Sn2Si3Ge5 (Imm2)

The starting structure is that of SiGe (F-43m), with 2/5 of the Si replaced by Sn in one ordered arrangement.

Method
PBE: plane-wave DFT (GPAW), gave the structure
PET-OMAD-S: machine-learned potential, relaxed for itself

Computing times, on virtual CPUs of a shared server
Method | k-points | One run
PBE (GPAW) | 6×6×6 | 7.2 min on 4 CPUs
r2SCAN (GPAW) | 6×6×6 | 39 min on 2 CPUs
PET-OMAD-S | n/a | under 1 s on 1 CPU
One run is the wall time to compute the 10-atom cell from scratch, at fixed geometry with those k-points, plus any analysis of its bands, orbitals and charges, which differs between methods.

Structure
data_Sn2Si3Ge5
_symmetry_space_group_name_H-M 'Imm2'
_symmetry_Int_Tables_number 44
_cell_length_a 4.13
_cell_length_b 20.702
_cell_length_c 5.826
_cell_angle_alpha 90
_cell_angle_beta 90
_cell_angle_gamma 90
loop_
_atom_site_label
_atom_site_fract_x
_atom_site_fract_y
_atom_site_fract_z
Si1 0 0.4077 0.9986
Si2 0 0 0.9959
Ge1 0 0.0918 0.7326
Ge2 0.5 0 0.2338
Ge3 0 0.3086 0.7777
Sn1 0 0.1965 0.0013

Si has 4 Ge at 2.42 to 2.49 Å; Sn has 4 Ge at 2.62 to 2.67 Å.

Properties
Property | Method and value
Formation energy (eV/atom) | PBE gives 0.064, PET-OMAD-S gives 0.048
Bulk modulus (GPa) | PBE gives 59, PET-OMAD-S gives 63

Stability
At 0 K, PBE finds no imaginary vibration at the zone centre. In PBE it is unstable against its elements.